Relaxed structures: Hf3TiSe5Te3

Hydrostatic pressure was applied to Hf3TiSe5Te3. The atoms and the lattice relaxed at each pressure.

Hf3TiSe5Te3 (P3m1), relaxed in LDA (GPAW):
{"group": "P3m1", "cell": {"a": 3.674, "c": 24.55}, "sites": [["Hf", "1a", 0, 0, 0.2508], ["Hf", "1a", 0, 0, 0.7519], ["Hf", "1a", 0, 0, 0.9943], ["Se", "1b", "1/3", "2/3", 0.0585], ["Se", "1b", "1/3", "2/3", 0.8157], ["Se", "1c", "2/3", "1/3", 0.4418], ["Se", "1c", "2/3", "1/3", 0.6878], ["Se", "1c", "2/3", "1/3", 0.9306], ["Te", "1b", "1/3", "2/3", 0.3261], ["Te", "1b", "1/3", "2/3", 0.5692], ["Te", "1c", "2/3", "1/3", 0.1758], ["Ti", "1a", 0, 0, 0.4975]]}

Hf3TiSe5Te3 (P3m1), relaxed in BEEF-vdW (VASP):
{"group": "P3m1", "cell": {"a": 3.8, "c": 27.242}, "sites": [["Hf", "1a", 0, 0, 0.2523], ["Hf", "1a", 0, 0, 0.7521], ["Hf", "1a", 0, 0, 0.9967], ["Se", "1b", "1/3", "2/3", 0.0544], ["Se", "1b", "1/3", "2/3", 0.8097], ["Se", "1c", "2/3", "1/3", 0.4435], ["Se", "1c", "2/3", "1/3", 0.6945], ["Se", "1c", "2/3", "1/3", 0.9393], ["Te", "1b", "1/3", "2/3", 0.3206], ["Te", "1b", "1/3", "2/3", 0.5595], ["Te", "1c", "2/3", "1/3", 0.184], ["Ti", "1a", 0, 0, 0.4932]]}

Hf3TiSe5Te3 (P3m1), at 2 GPa, relaxed in r2SCAN+rVV10 (our DFT code):
{"group": "P3m1", "cell": {"a": 3.733, "c": 24.853}, "sites": [["Hf", "1a", 0, 0, 0.2504], ["Hf", "1a", 0, 0, 0.7529], ["Hf", "1a", 0, 0, 0.9936], ["Se", "1b", "1/3", "2/3", 0.0564], ["Se", "1b", "1/3", "2/3", 0.8156], ["Se", "1c", "2/3", "1/3", 0.4429], ["Se", "1c", "2/3", "1/3", 0.6902], ["Se", "1c", "2/3", "1/3", 0.931], ["Te", "1b", "1/3", "2/3", 0.3245], ["Te", "1b", "1/3", "2/3", 0.5687], ["Te", "1c", "2/3", "1/3", 0.1764], ["Ti", "1a", 0, 0, 0.4975]]}

Hf3TiSe5Te3 (P3m1), at 2 GPa, relaxed in rVV10 (our DFT code):
{"group": "P3m1", "cell": {"a": 3.771, "c": 24.942}, "sites": [["Hf", "1a", 0, 0, 0.2504], ["Hf", "1a", 0, 0, 0.7529], ["Hf", "1a", 0, 0, 0.9933], ["Se", "1b", "1/3", "2/3", 0.0573], ["Se", "1b", "1/3", "2/3", 0.8165], ["Se", "1c", "2/3", "1/3", 0.4425], ["Se", "1c", "2/3", "1/3", 0.6891], ["Se", "1c", "2/3", "1/3", 0.9299], ["Te", "1b", "1/3", "2/3", 0.3255], ["Te", "1b", "1/3", "2/3", 0.5698], ["Te", "1c", "2/3", "1/3", 0.1754], ["Ti", "1a", 0, 0, 0.4976]]}

Hf3TiSe5Te3 (P3m1), at 2 GPa, relaxed in LDA (GPAW):
{"group": "P3m1", "cell": {"a": 3.631, "c": 23.979}, "sites": [["Hf", "1a", 0, 0, 0.2507], ["Hf", "1a", 0, 0, 0.7518], ["Hf", "1a", 0, 0, 0.9937], ["Se", "1b", "1/3", "2/3", 0.06], ["Se", "1b", "1/3", "2/3", 0.8175], ["Se", "1c", "2/3", "1/3", 0.4406], ["Se", "1c", "2/3", "1/3", 0.6856], ["Se", "1c", "2/3", "1/3", 0.9281], ["Te", "1b", "1/3", "2/3", 0.3281], ["Te", "1b", "1/3", "2/3", 0.5717], ["Te", "1c", "2/3", "1/3", 0.1736], ["Ti", "1a", 0, 0, 0.4985]]}

Hf3TiSe5Te3 (P3m1), at 2 GPa, relaxed in BEEF-vdW (VASP):
{"group": "P3m1", "cell": {"a": 3.751, "c": 25.432}, "sites": [["Hf", "1a", 0, 0, 0.2505], ["Hf", "1a", 0, 0, 0.7528], ["Hf", "1a", 0, 0, 0.994], ["Se", "1b", "1/3", "2/3", 0.0563], ["Se", "1b", "1/3", "2/3", 0.8149], ["Se", "1c", "2/3", "1/3", 0.4431], ["Se", "1c", "2/3", "1/3", 0.6907], ["Se", "1c", "2/3", "1/3", 0.9321], ["Te", "1b", "1/3", "2/3", 0.3239], ["Te", "1b", "1/3", "2/3", 0.5678], ["Te", "1c", "2/3", "1/3", 0.1771], ["Ti", "1a", 0, 0, 0.497]]}

Hf3TiSe5Te3 (P3m1), at 4 GPa, relaxed in r2SCAN+rVV10 (our DFT code):
{"group": "P3m1", "cell": {"a": 3.697, "c": 24.355}, "sites": [["Hf", "1a", 0, 0, 0.2504], ["Hf", "1a", 0, 0, 0.7528], ["Hf", "1a", 0, 0, 0.9934], ["Se", "1b", "1/3", "2/3", 0.0578], ["Se", "1b", "1/3", "2/3", 0.8169], ["Se", "1c", "2/3", "1/3", 0.4418], ["Se", "1c", "2/3", "1/3", 0.6885], ["Se", "1c", "2/3", "1/3", 0.9294], ["Te", "1b", "1/3", "2/3", 0.3261], ["Te", "1b", "1/3", "2/3", 0.5703], ["Te", "1c", "2/3", "1/3", 0.1748], ["Ti", "1a", 0, 0, 0.4978]]}

Hf3TiSe5Te3 (P3m1), at 4 GPa, relaxed in rVV10 (our DFT code):
{"group": "P3m1", "cell": {"a": 3.732, "c": 24.463}, "sites": [["Hf", "1a", 0, 0, 0.2504], ["Hf", "1a", 0, 0, 0.7526], ["Hf", "1a", 0, 0, 0.9931], ["Se", "1b", "1/3", "2/3", 0.0586], ["Se", "1b", "1/3", "2/3", 0.8177], ["Se", "1c", "2/3", "1/3", 0.4414], ["Se", "1c", "2/3", "1/3", 0.6872], ["Se", "1c", "2/3", "1/3", 0.9282], ["Te", "1b", "1/3", "2/3", 0.3272], ["Te", "1b", "1/3", "2/3", 0.5714], ["Te", "1c", "2/3", "1/3", 0.1739], ["Ti", "1a", 0, 0, 0.4983]]}

Hf3TiSe5Te3 (P3m1), at 4 GPa, relaxed in LDA (GPAW):
{"group": "P3m1", "cell": {"a": 3.592, "c": 23.674}, "sites": [["Hf", "1a", 0, 0, 0.2507], ["Hf", "1a", 0, 0, 0.7519], ["Hf", "1a", 0, 0, 0.9934], ["Se", "1b", "1/3", "2/3", 0.061], ["Se", "1b", "1/3", "2/3", 0.8188], ["Se", "1c", "2/3", "1/3", 0.4397], ["Se", "1c", "2/3", "1/3", 0.6843], ["Se", "1c", "2/3", "1/3", 0.9266], ["Te", "1b", "1/3", "2/3", 0.3294], ["Te", "1b", "1/3", "2/3", 0.5731], ["Te", "1c", "2/3", "1/3", 0.1721], ["Ti", "1a", 0, 0, 0.499]]}

Hf3TiSe5Te3 (P3m1), at 4 GPa, relaxed in BEEF-vdW (VASP):
{"group": "P3m1", "cell": {"a": 3.709, "c": 24.813}, "sites": [["Hf", "1a", 0, 0, 0.2504], ["Hf", "1a", 0, 0, 0.7527], ["Hf", "1a", 0, 0, 0.9935], ["Se", "1b", "1/3", "2/3", 0.0577], ["Se", "1b", "1/3", "2/3", 0.8166], ["Se", "1c", "2/3", "1/3", 0.4419], ["Se", "1c", "2/3", "1/3", 0.6886], ["Se", "1c", "2/3", "1/3", 0.9297], ["Te", "1b", "1/3", "2/3", 0.3259], ["Te", "1b", "1/3", "2/3", 0.57], ["Te", "1c", "2/3", "1/3", 0.175], ["Ti", "1a", 0, 0, 0.4977]]}

Hf3TiSe5Te3 (P3m1), at 8 GPa, relaxed in r2SCAN+rVV10 (our DFT code):
{"group": "P3m1", "cell": {"a": 3.634, "c": 23.674}, "sites": [["Hf", "1a", 0, 0, 0.2505], ["Hf", "1a", 0, 0, 0.7524], ["Hf", "1a", 0, 0, 0.9932], ["Se", "1b", "1/3", "2/3", 0.06], ["Se", "1b", "1/3", "2/3", 0.8187], ["Se", "1c", "2/3", "1/3", 0.4401], ["Se", "1c", "2/3", "1/3", 0.6855], ["Se", "1c", "2/3", "1/3", 0.927], ["Te", "1b", "1/3", "2/3", 0.3287], ["Te", "1b", "1/3", "2/3", 0.5726], ["Te", "1c", "2/3", "1/3", 0.1726], ["Ti", "1a", 0, 0, 0.4987]]}

Hf3TiSe5Te3 (P3m1), at 8 GPa, relaxed in rVV10 (our DFT code):
{"group": "P3m1", "cell": {"a": 3.661, "c": 23.913}, "sites": [["Hf", "1a", 0, 0, 0.2505], ["Hf", "1a", 0, 0, 0.7524], ["Hf", "1a", 0, 0, 0.9929], ["Se", "1b", "1/3", "2/3", 0.0605], ["Se", "1b", "1/3", "2/3", 0.8194], ["Se", "1c", "2/3", "1/3", 0.44], ["Se", "1c", "2/3", "1/3", 0.6848], ["Se", "1c", "2/3", "1/3", 0.926], ["Te", "1b", "1/3", "2/3", 0.3294], ["Te", "1b", "1/3", "2/3", 0.5733], ["Te", "1c", "2/3", "1/3", 0.1718], ["Ti", "1a", 0, 0, 0.4991]]}

Hf3TiSe5Te3 (P3m1), at 8 GPa, relaxed in LDA (GPAW):
{"group": "P3m1", "cell": {"a": 3.524, "c": 23.293}, "sites": [["Hf", "1a", 0, 0, 0.2505], ["Hf", "1a", 0, 0, 0.752], ["Hf", "1a", 0, 0, 0.993], ["Se", "1b", "1/3", "2/3", 0.0625], ["Se", "1b", "1/3", "2/3", 0.8207], ["Se", "1c", "2/3", "1/3", 0.4384], ["Se", "1c", "2/3", "1/3", 0.6825], ["Se", "1c", "2/3", "1/3", 0.9244], ["Te", "1b", "1/3", "2/3", 0.3313], ["Te", "1b", "1/3", "2/3", 0.575], ["Te", "1c", "2/3", "1/3", 0.17], ["Ti", "1a", 0, 0, 0.4997]]}

Hf3TiSe5Te3 (P3m1), at 8 GPa, relaxed in BEEF-vdW (VASP):
{"group": "P3m1", "cell": {"a": 3.637, "c": 24.076}, "sites": [["Hf", "1a", 0, 0, 0.2505], ["Hf", "1a", 0, 0, 0.7524], ["Hf", "1a", 0, 0, 0.9931], ["Se", "1b", "1/3", "2/3", 0.06], ["Se", "1b", "1/3", "2/3", 0.8186], ["Se", "1c", "2/3", "1/3", 0.4402], ["Se", "1c", "2/3", "1/3", 0.6855], ["Se", "1c", "2/3", "1/3", 0.9269], ["Te", "1b", "1/3", "2/3", 0.3288], ["Te", "1b", "1/3", "2/3", 0.5727], ["Te", "1c", "2/3", "1/3", 0.1725], ["Ti", "1a", 0, 0, 0.4989]]}
